Relaxed structures: Ge3Si5C5Sn3

Biaxial strain was applied to Ge3Si5C5Sn3 in the (0001) plane. Positive strain is tensile. Indices refer to the conventional cell of the ordered crystal (R3m). The atoms and the rest of the lattice relaxed, so that the only stress is the imposed one.

Ge3Si5C5Sn3 (R3m), +1.5% biaxial strain in the (0001) plane, relaxed in PBE (VASP):
{"group": "R3m", "cell": {"a": 3.646, "c": 71.316}, "sites": [["C", "3a", 0, 0, 0.1246], ["C", "3a", 0, 0, 0.3765], ["C", "3a", 0, 0, 0.4991], ["C", "3a", 0, 0, 0.6218], ["C", "3a", 0, 0, 0.8739], ["Ge", "3a", 0, 0, 0.0029], ["Ge", "3a", 0, 0, 0.2482], ["Ge", "3a", 0, 0, 0.751], ["Si", "3a", 0, 0, 0.0981], ["Si", "3a", 0, 0, 0.2146], ["Si", "3a", 0, 0, 0.3498], ["Si", "3a", 0, 0, 0.5953], ["Si", "3a", 0, 0, 0.7174], ["Sn", "3a", 0, 0, 0.4683], ["Sn", "3a", 0, 0, 0.8426], ["Sn", "3a", 0, 0, 0.9657]]}

Ge3Si5C5Sn3 (R3m), +3% biaxial strain in the (0001) plane, relaxed in PBE (VASP):
{"group": "R3m", "cell": {"a": 3.7, "c": 70.99}, "sites": [["C", "3a", 0, 0, 0.1261], ["C", "3a", 0, 0, 0.3781], ["C", "3a", 0, 0, 0.5008], ["C", "3a", 0, 0, 0.6235], ["C", "3a", 0, 0, 0.8753], ["Ge", "3a", 0, 0, 0.2488], ["Ge", "3a", 0, 0, 0.7515], ["Ge", "3a", 0, 0, 0.997], ["Si", "3a", 0, 0, 0.2825], ["Si", "3a", 0, 0, 0.4048], ["Si", "3a", 0, 0, 0.6504], ["Si", "3a", 0, 0, 0.7853], ["Si", "3a", 0, 0, 0.902], ["Sn", "3a", 0, 0, 0.0344], ["Sn", "3a", 0, 0, 0.1575], ["Sn", "3a", 0, 0, 0.5318]]}

Ge3Si5C5Sn3 (R3m), +4.5% biaxial strain in the (0001) plane, relaxed in PBE (VASP):
{"group": "R3m", "cell": {"a": 3.754, "c": 70.697}, "sites": [["C", "3a", 0, 0, 0.1261], ["C", "3a", 0, 0, 0.3781], ["C", "3a", 0, 0, 0.5008], ["C", "3a", 0, 0, 0.6236], ["C", "3a", 0, 0, 0.8753], ["Ge", "3a", 0, 0, 0.2486], ["Ge", "3a", 0, 0, 0.7513], ["Ge", "3a", 0, 0, 0.9968], ["Si", "3a", 0, 0, 0.2825], ["Si", "3a", 0, 0, 0.4049], ["Si", "3a", 0, 0, 0.6506], ["Si", "3a", 0, 0, 0.7853], ["Si", "3a", 0, 0, 0.9021], ["Sn", "3a", 0, 0, 0.0345], ["Sn", "3a", 0, 0, 0.1575], ["Sn", "3a", 0, 0, 0.5319]]}

Ge3Si5C5Sn3 (R3m), +4.5% biaxial strain in the (0001) plane, other dimensions held, relaxed in PBE (VASP):
{"group": "R3m", "cell": {"a": 3.754, "c": 71.699}, "sites": [["C", "3a", 0, 0, 0.1262], ["C", "3a", 0, 0, 0.3782], ["C", "3a", 0, 0, 0.5009], ["C", "3a", 0, 0, 0.6237], ["C", "3a", 0, 0, 0.8754], ["Ge", "3a", 0, 0, 0.2486], ["Ge", "3a", 0, 0, 0.7514], ["Ge", "3a", 0, 0, 0.9968], ["Si", "3a", 0, 0, 0.2825], ["Si", "3a", 0, 0, 0.4048], ["Si", "3a", 0, 0, 0.6504], ["Si", "3a", 0, 0, 0.7853], ["Si", "3a", 0, 0, 0.902], ["Sn", "3a", 0, 0, 0.0345], ["Sn", "3a", 0, 0, 0.1575], ["Sn", "3a", 0, 0, 0.5318]]}
